Relaxed structures: ZrTi3MoN5

Biaxial strain was applied to ZrTi3MoN5 in the (0001) plane. Positive strain is tensile. The atoms and the rest of the lattice relaxed, so that the only stress is the imposed one.

ZrTi3MoN5 (R3m), -0.8% biaxial strain in the (0001) plane, relaxed in PBEsol (VASP):
{"group": "R3m", "cell": {"a": 2.998, "c": 37.777}, "sites": [["Mo", "3a", 0, 0, 0.5972], ["N", "3a", 0, 0, 0.102], ["N", "3a", 0, 0, 0.2974], ["N", "3a", 0, 0, 0.4995], ["N", "3a", 0, 0, 0.7052], ["N", "3a", 0, 0, 0.8958], ["Ti", "3a", 0, 0, 0.1976], ["Ti", "3a", 0, 0, 0.4029], ["Ti", "3a", 0, 0, 0.8008], ["Zr", "3a", 0, 0, 0.0017]]}

ZrTi3MoN5 (R3m), -1.6% biaxial strain in the (0001) plane, relaxed in PBEsol (VASP):
{"group": "R3m", "cell": {"a": 2.974, "c": 38.041}, "sites": [["Mo", "3a", 0, 0, 0.5971], ["N", "3a", 0, 0, 0.102], ["N", "3a", 0, 0, 0.2974], ["N", "3a", 0, 0, 0.4995], ["N", "3a", 0, 0, 0.7054], ["N", "3a", 0, 0, 0.8956], ["Ti", "3a", 0, 0, 0.1974], ["Ti", "3a", 0, 0, 0.4029], ["Ti", "3a", 0, 0, 0.8008], ["Zr", "3a", 0, 0, 0.0019]]}

ZrTi3MoN5 (R3m), -2.4% biaxial strain in the (0001) plane, relaxed in PBEsol (VASP):
{"group": "R3m", "cell": {"a": 2.95, "c": 38.322}, "sites": [["Mo", "3a", 0, 0, 0.5971], ["N", "3a", 0, 0, 0.102], ["N", "3a", 0, 0, 0.2974], ["N", "3a", 0, 0, 0.4994], ["N", "3a", 0, 0, 0.7057], ["N", "3a", 0, 0, 0.8954], ["Ti", "3a", 0, 0, 0.1972], ["Ti", "3a", 0, 0, 0.4029], ["Ti", "3a", 0, 0, 0.8008], ["Zr", "3a", 0, 0, 0.0021]]}

ZrTi3MoN5 (R3m), -2.4% biaxial strain in the (0001) plane, other dimensions held, relaxed in PBEsol (VASP):
{"group": "R3m", "cell": {"a": 2.95, "c": 37.517}, "sites": [["Mo", "3a", 0, 0, 0.597], ["N", "3a", 0, 0, 0.102], ["N", "3a", 0, 0, 0.2974], ["N", "3a", 0, 0, 0.4994], ["N", "3a", 0, 0, 0.7055], ["N", "3a", 0, 0, 0.8955], ["Ti", "3a", 0, 0, 0.1974], ["Ti", "3a", 0, 0, 0.403], ["Ti", "3a", 0, 0, 0.8008], ["Zr", "3a", 0, 0, 0.0019]]}
